Relaxed structures: C3H12GaN

In C3H12GaN, every Ga atom was replaced by Al or In. Each began in the structure of C3H12GaN, and the atoms and the lattice relaxed within its symmetry.

C3H12GaN (R3m), relaxed in rev-vdW-DF2 (Quantum ESPRESSO):
{"group": "R3m", "cell": {"a": 9.162, "c": 6.628}, "sites": [["C", "9b", 0.1763, 0.0881, 0.921], ["Ga", "3a", 0, 0, 0.3119], ["H", "9b", 0.0974, 0.1947, 0.3563], ["H", "9b", 0.1782, 0.0891, 0.7544], ["H", "18c", 0.1145, 0.4251, 0.643], ["N", "3a", 0, 0, 0.9955]]}

C3H12AlN (R3m), relaxed in HSE06+D3 (VASP):
{"group": "R3m", "cell": {"a": 9.171, "c": 6.551}, "sites": [["Al", "3a", 0, 0, 0.3016], ["C", "9b", 0.1749, 0.0875, 0.9216], ["H", "9b", 0.0981, 0.1962, 0.3575], ["H", "9b", 0.1772, 0.0886, 0.7548], ["H", "18c", 0.1164, 0.4267, 0.6434], ["N", "3a", 0, 0, 0.9966]]}

C3H12AlN (R3m), relaxed in rev-vdW-DF2 (Quantum ESPRESSO):
{"group": "R3m", "cell": {"a": 9.178, "c": 6.631}, "sites": [["Al", "3a", 0, 0, 0.3021], ["C", "9b", 0.1763, 0.0881, 0.922], ["H", "9b", 0.0991, 0.1982, 0.3562], ["H", "9b", 0.177, 0.0885, 0.7556], ["H", "18c", 0.1145, 0.4249, 0.6432], ["N", "3a", 0, 0, 0.998]]}

C3H12AlN (R3m), relaxed in r2SCAN+D3(BJ) (VASP):
{"group": "R3m", "cell": {"a": 9.081, "c": 6.455}, "sites": [["Al", "3a", 0, 0, 0.3059], ["C", "9b", 0.1772, 0.0886, 0.9203], ["H", "9b", 0.0989, 0.1979, 0.3629], ["H", "9b", 0.1776, 0.0888, 0.7508], ["H", "18c", 0.1136, 0.4237, 0.6423], ["N", "3a", 0, 0, 0.9983]]}

C3H12InN (R3m), relaxed in HSE06+D3 (VASP):
{"group": "R3m", "cell": {"a": 9.163, "c": 7.332}, "sites": [["C", "9b", 0.1744, 0.0872, 0.9245], ["H", "9b", 0.1081, 0.2163, 0.3413], ["H", "9b", 0.1782, 0.0891, 0.7751], ["H", "18c", 0.1163, 0.4267, 0.6401], ["In", "3a", 0, 0, 0.307], ["N", "3a", 0, 0, 0.9902]]}

C3H12InN (R3m), relaxed in rev-vdW-DF2 (Quantum ESPRESSO):
{"group": "R3m", "cell": {"a": 9.33, "c": 7.149}, "sites": [["C", "9b", 0.1728, 0.0864, 0.9215], ["H", "9b", 0.1072, 0.2143, 0.3515], ["H", "9b", 0.1754, 0.0877, 0.7668], ["H", "18c", 0.1184, 0.4293, 0.6389], ["In", "3a", 0, 0, 0.3176], ["N", "3a", 0, 0, 0.99]]}

C3H12InN (R3m), relaxed in r2SCAN+D3(BJ) (VASP):
{"group": "R3m", "cell": {"a": 9.271, "c": 6.883}, "sites": [["C", "9b", 0.173, 0.0865, 0.9188], ["H", "9b", 0.1068, 0.2135, 0.3617], ["H", "9b", 0.1755, 0.0877, 0.7594], ["H", "18c", 0.1184, 0.429, 0.6376], ["In", "3a", 0, 0, 0.3255], ["N", "3a", 0, 0, 0.9898]]}

C3H12AlN (R3m), held on the lattice of C3H12GaN, relaxed in HSE06+D3 (VASP):
{"group": "R3m", "cell": {"a": 9.123, "c": 6.605}, "sites": [["Al", "3a", 0, 0, 0.2995], ["C", "9b", 0.1758, 0.0879, 0.9224], ["H", "9b", 0.0986, 0.1972, 0.3548], ["H", "9b", 0.178, 0.089, 0.7569], ["H", "18c", 0.1152, 0.4254, 0.6436], ["N", "3a", 0, 0, 0.9969]]}

C3H12AlN (R3m), held on the lattice of C3H12GaN, relaxed in rev-vdW-DF2 (Quantum ESPRESSO):
{"group": "R3m", "cell": {"a": 9.163, "c": 6.627}, "sites": [["Al", "3a", 0, 0, 0.3023], ["C", "9b", 0.1765, 0.0883, 0.9219], ["H", "9b", 0.0992, 0.1984, 0.3564], ["H", "9b", 0.1772, 0.0886, 0.7554], ["H", "18c", 0.1141, 0.4246, 0.6431], ["N", "3a", 0, 0, 0.9981]]}

C3H12AlN (R3m), held on the lattice of C3H12GaN, relaxed in r2SCAN+D3(BJ) (VASP):
{"group": "R3m", "cell": {"a": 9.047, "c": 6.483}, "sites": [["Al", "3a", 0, 0, 0.3049], ["C", "9b", 0.1778, 0.0889, 0.9207], ["H", "9b", 0.0993, 0.1986, 0.3615], ["H", "9b", 0.178, 0.089, 0.752], ["H", "18c", 0.1128, 0.4228, 0.6424], ["N", "3a", 0, 0, 0.9986]]}
